Relaxed structures: ZnCdGaAl3O8

Biaxial strain was applied to ZnCdGaAl3O8 in the (0001) plane. Positive strain is tensile. The atoms and the rest of the lattice relaxed, so that the only stress is the imposed one.

ZnCdGaAl3O8 (R3m), relaxed in PBEsol:
{"group": "R3m", "cell": {"a": 5.842, "c": 14.538}, "sites": [["Al", "9b", 0.1673, 0.3345, 0.3332], ["Cd", "3a", 0, 0, 0.8724], ["Ga", "3a", 0, 0, 0.5004], ["O", "3a", 0, 0, 0.2643], ["O", "3a", 0, 0, 0.7302], ["O", "9b", 0.0467, 0.5234, 0.2599], ["O", "9b", 0.1833, 0.3666, 0.0758], ["Zn", "3a", 0, 0, 0.1257]]}

ZnCdGaAl3O8 (R3m), -1.5% biaxial strain in the (0001) plane, relaxed in PBEsol:
{"group": "R3m", "cell": {"a": 5.754, "c": 14.689}, "sites": [["Al", "9b", 0.1669, 0.3338, 0.3332], ["Cd", "3a", 0, 0, 0.8686], ["Ga", "3a", 0, 0, 0.5009], ["O", "3a", 0, 0, 0.2649], ["O", "3a", 0, 0, 0.729], ["O", "9b", 0.0444, 0.5222, 0.2601], ["O", "9b", 0.1828, 0.3657, 0.0764], ["Zn", "3a", 0, 0, 0.1275]]}

ZnCdGaAl3O8 (R3m), -1.5% biaxial strain in the (0001) plane, relaxed in r2SCAN:
{"group": "R3m", "cell": {"a": 5.75, "c": 14.676}, "sites": [["Al", "9b", 0.1671, 0.3342, 0.3331], ["Cd", "3a", 0, 0, 0.8685], ["Ga", "3a", 0, 0, 0.501], ["O", "3a", 0, 0, 0.2653], ["O", "3a", 0, 0, 0.7287], ["O", "9b", 0.0451, 0.5226, 0.2602], ["O", "9b", 0.1832, 0.3664, 0.0764], ["Zn", "3a", 0, 0, 0.1274]]}

ZnCdGaAl3O8 (R3m), -0.75% biaxial strain in the (0001) plane, relaxed in PBEsol:
{"group": "R3m", "cell": {"a": 5.798, "c": 14.614}, "sites": [["Al", "9b", 0.1671, 0.3342, 0.3332], ["Cd", "3a", 0, 0, 0.8704], ["Ga", "3a", 0, 0, 0.5007], ["O", "3a", 0, 0, 0.2646], ["O", "3a", 0, 0, 0.7296], ["O", "9b", 0.0456, 0.5228, 0.26], ["O", "9b", 0.1831, 0.3661, 0.0761], ["Zn", "3a", 0, 0, 0.1266]]}

ZnCdGaAl3O8 (R3m), -0.75% biaxial strain in the (0001) plane, relaxed in r2SCAN:
{"group": "R3m", "cell": {"a": 5.794, "c": 14.601}, "sites": [["Al", "9b", 0.1673, 0.3345, 0.3332], ["Cd", "3a", 0, 0, 0.8705], ["Ga", "3a", 0, 0, 0.5008], ["O", "3a", 0, 0, 0.2649], ["O", "3a", 0, 0, 0.7293], ["O", "9b", 0.0464, 0.5232, 0.2601], ["O", "9b", 0.1834, 0.3669, 0.0761], ["Zn", "3a", 0, 0, 0.1265]]}

ZnCdGaAl3O8 (R3m), +0.75% biaxial strain in the (0001) plane, relaxed in PBEsol:
{"group": "R3m", "cell": {"a": 5.886, "c": 14.463}, "sites": [["Al", "9b", 0.1674, 0.3349, 0.3332], ["Cd", "3a", 0, 0, 0.8743], ["Ga", "3a", 0, 0, 0.5002], ["O", "3a", 0, 0, 0.2639], ["O", "3a", 0, 0, 0.7308], ["O", "9b", 0.0477, 0.5239, 0.2598], ["O", "9b", 0.1835, 0.367, 0.0756], ["Zn", "3a", 0, 0, 0.1249]]}

ZnCdGaAl3O8 (R3m), +0.75% biaxial strain in the (0001) plane, relaxed in r2SCAN:
{"group": "R3m", "cell": {"a": 5.882, "c": 14.451}, "sites": [["Al", "9b", 0.0019, 0.501, 0.0001], ["Cd", "3a", 0, 0, 0.1256], ["Ga", "3a", 0, 0, 0.4997], ["O", "3a", 0, 0, 0.2694], ["O", "3a", 0, 0, 0.7359], ["O", "9b", 0.0345, 0.5172, 0.2578], ["O", "9b", 0.191, 0.382, 0.0734], ["Zn", "3a", 0, 0, 0.8752]]}

ZnCdGaAl3O8 (R3m), +1.5% biaxial strain in the (0001) plane, relaxed in PBEsol:
{"group": "R3m", "cell": {"a": 5.93, "c": 14.389}, "sites": [["Al", "9b", 0.1676, 0.3352, 0.3332], ["Cd", "3a", 0, 0, 0.8761], ["Ga", "3a", 0, 0, 0.5], ["O", "3a", 0, 0, 0.2636], ["O", "3a", 0, 0, 0.7313], ["O", "9b", 0.0487, 0.5243, 0.2597], ["O", "9b", 0.1837, 0.3675, 0.0753], ["Zn", "3a", 0, 0, 0.1242]]}

ZnCdGaAl3O8 (R3m), +1.5% biaxial strain in the (0001) plane, relaxed in r2SCAN:
{"group": "R3m", "cell": {"a": 5.926, "c": 14.377}, "sites": [["Al", "9b", 0.1678, 0.3356, 0.3332], ["Cd", "3a", 0, 0, 0.8764], ["Ga", "3a", 0, 0, 0.5], ["O", "3a", 0, 0, 0.2637], ["O", "3a", 0, 0, 0.7312], ["O", "9b", 0.0496, 0.5248, 0.2598], ["O", "9b", 0.1841, 0.3683, 0.0752], ["Zn", "3a", 0, 0, 0.1241]]}

ZnCdGaAl3O8 (R3m), +1.5% biaxial strain in the (0001) plane, other dimensions held, relaxed in PBEsol:
{"group": "R3m", "cell": {"a": 5.93, "c": 14.538}, "sites": [["Al", "9b", 0.1676, 0.3351, 0.3332], ["Cd", "3a", 0, 0, 0.8747], ["Ga", "3a", 0, 0, 0.5002], ["O", "3a", 0, 0, 0.264], ["O", "3a", 0, 0, 0.7308], ["O", "9b", 0.0483, 0.5241, 0.2598], ["O", "9b", 0.1839, 0.3677, 0.0755], ["Zn", "3a", 0, 0, 0.1247]]}

ZnCdGaAl3O8 (R3m), +1.5% biaxial strain in the (0001) plane, other dimensions held, relaxed in r2SCAN:
{"group": "R3m", "cell": {"a": 5.926, "c": 14.536}, "sites": [["Al", "9b", 0.1677, 0.3355, 0.3332], ["Cd", "3a", 0, 0, 0.8748], ["Ga", "3a", 0, 0, 0.5003], ["O", "3a", 0, 0, 0.2642], ["O", "3a", 0, 0, 0.7306], ["O", "9b", 0.0492, 0.5246, 0.2599], ["O", "9b", 0.1843, 0.3685, 0.0754], ["Zn", "3a", 0, 0, 0.1246]]}
